Relaxed structures: Rh3Pt13

One point defect at a time was put into Rh3Pt13: Rh vacancy (next to 11 Pt and 1 Rh); Pt vacancy (site 2 of 7). The perfect cell has 32 atoms. Its lattice was held, and the atoms relaxed.

Rh3Pt13 (Amm2), relaxed in r2SCAN (VASP):
{"group": "Amm2", "cell": {"a": 7.838, "b": 7.844, "c": 7.832}, "sites": [["Pt", "2a", 0, 0, 0.4949], ["Pt", "2b", 0.5, 0, 0.4946], ["Pt", "2b", 0.5, 0, 0.9992], ["Pt", "4c", 0.2477, 0, 0.7481], ["Pt", "4d", 0, 0.2477, 0.247], ["Pt", "4e", 0.5, 0.2475, 0.247], ["Pt", "8f", 0.2482, 0.2487, 0.997], ["Rh", "2a", 0, 0, 0.0002], ["Rh", "4c", 0.247, 0, 0.2455]]}

Rh3Pt13 (Amm2), relaxed in PBEsol (Quantum ESPRESSO):
{"group": "Amm2", "cell": {"a": 7.762, "b": 7.79, "c": 7.781}, "sites": [["Pt", "2a", 0, 0, 0.495], ["Pt", "2b", 0.5, 0, 0.4949], ["Pt", "2b", 0.5, 0, 0.9991], ["Pt", "4c", 0.248, 0, 0.7481], ["Pt", "4d", 0, 0.2477, 0.2469], ["Pt", "4e", 0.5, 0.2476, 0.2471], ["Pt", "8f", 0.2483, 0.2488, 0.997], ["Rh", "2a", 0, 0, 0.9997], ["Rh", "4c", 0.2475, 0, 0.2457]]}

A neutral Rh vacancy (next to 11 Pt and 1 Rh) in Rh3Pt13 (Amm2), 32-atom cell, relaxed in r2SCAN (VASP):
31
Lattice="0 0 7.8324 0 -7.8444 0 7.8381 -3.9222 3.9162" pbc="T T T"
Pt 0.011 -3.922 0.021
Pt 1.942 -7.844 1.972
Pt 0.016 -5.876 1.981
Pt 3.904 -5.879 1.978
Rh 1.943 -3.922 1.991
Pt 0.016 -1.969 1.981
Pt 3.904 -1.966 1.978
Pt 5.891 -9.81 3.939
Pt 5.891 -5.879 3.939
Rh 0.008 -3.922 3.94
Pt 3.912 -3.922 3.941
Pt 0.034 -7.844 4.002
Pt 3.883 -7.844 3.994
Pt 1.942 -5.895 3.964
Pt 1.942 -1.95 3.964
Pt 3.885 -9.747 5.897
Rh 5.909 -7.844 5.907
Pt 0.036 -5.951 5.904
Pt 3.885 -5.942 5.897
Pt 1.944 -3.922 5.89
Pt 5.903 -3.922 5.888
Pt 0.036 -1.893 5.904
Rh 0.015 -7.844 7.802
Pt 3.883 -7.844 7.794
Pt 1.943 -5.926 7.824
Pt 1.943 -1.919 7.824
Pt 5.897 -9.792 7.856
Pt 5.897 -5.897 7.856
Pt 3.918 -3.922 7.852
Pt 5.89 -7.844 9.807
Rh 5.891 -3.922 9.829

A neutral Rh vacancy (next to 11 Pt and 1 Rh) in Rh3Pt13 (Amm2), 32-atom cell, relaxed in PBEsol (Quantum ESPRESSO):
31
Lattice="0 0 7.7815 0 -7.7903 0 7.762 -3.8952 3.8907" pbc="T T T"
Pt 0.008 -3.895 0.023
Pt 1.925 -7.79 1.96
Pt 0.013 -5.834 1.97
Pt 3.87 -5.838 1.965
Rh 1.926 -3.895 1.977
Pt 0.013 -1.957 1.97
Pt 3.87 -1.953 1.965
Pt 5.832 -9.742 3.913
Pt 1.926 -5.851 3.934
Pt 5.832 -5.839 3.913
Rh 0.006 -3.895 3.914
Pt 3.876 -3.895 3.914
Pt 1.926 -1.939 3.934
Pt 0.036 -7.79 3.972
Pt 3.846 -7.79 3.965
Pt 3.847 -9.683 5.859
Rh 5.841 -7.79 5.868
Pt 0.036 -5.906 5.865
Pt 3.847 -5.897 5.859
Pt 1.926 -3.895 5.853
Pt 5.845 -3.895 5.851
Pt 0.036 -1.884 5.865
Pt 3.845 -7.79 7.747
Pt 5.838 -9.726 7.805
Rh 0.016 -7.79 7.758
Pt 1.925 -5.88 7.778
Pt 5.838 -5.854 7.805
Pt 3.881 -3.895 7.801
Pt 1.925 -1.91 7.778
Pt 5.833 -7.79 9.742
Rh 5.838 -3.895 9.763

A neutral Pt vacancy (site 2 of 7) in Rh3Pt13 (Amm2), 32-atom cell, relaxed in r2SCAN (VASP):
{"group": "Imm2", "cell": {"a": 7.844, "b": 15.676, "c": 7.832}, "sites": [["Pt", "2a", 0, 0, 0.0005], ["Pt", "2b", 0, 0.5, 0.0016], ["Pt", "2b", 0, 0.5, 0.5049], ["Pt", "4c", 0.2393, 0, 0.7447], ["Pt", "4c", 0.2472, 0, 0.2593], ["Pt", "4d", 0, 0.1234, 0.2577], ["Pt", "4d", 0, 0.2518, 0.5052], ["Pt", "4d", 0, 0.3749, 0.2481], ["Pt", "8e", 0.2437, 0.1234, 0.5036], ["Pt", "8e", 0.2476, 0.1237, 0.0025], ["Pt", "8e", 0.2479, 0.2504, 0.753], ["Rh", "4d", 0, 0.1248, 0.7494], ["Rh", "4d", 0, 0.249, 0.9999], ["Rh", "4d", 0, 0.3751, 0.7592]]}

A neutral Pt vacancy (site 2 of 7) in Rh3Pt13 (Amm2), 32-atom cell, relaxed in PBEsol (Quantum ESPRESSO):
{"group": "Imm2", "cell": {"a": 7.79, "b": 15.524, "c": 7.781}, "sites": [["Pt", "2a", 0, 0, 0.9995], ["Pt", "2b", 0, 0.5, 0.4953], ["Pt", "2b", 0, 0.5, 0.9984], ["Pt", "4c", 0.2402, 0, 0.2543], ["Pt", "4c", 0.2476, 0, 0.7416], ["Pt", "4d", 0, 0.1233, 0.7426], ["Pt", "4d", 0, 0.2511, 0.4949], ["Pt", "4d", 0, 0.3749, 0.7512], ["Pt", "8e", 0.2444, 0.1235, 0.4965], ["Pt", "8e", 0.2478, 0.1241, 0.9974], ["Pt", "8e", 0.2481, 0.2503, 0.247], ["Rh", "4d", 0, 0.1247, 0.2501], ["Rh", "4d", 0, 0.2492, 0.9998], ["Rh", "4d", 0, 0.375, 0.2419]]}
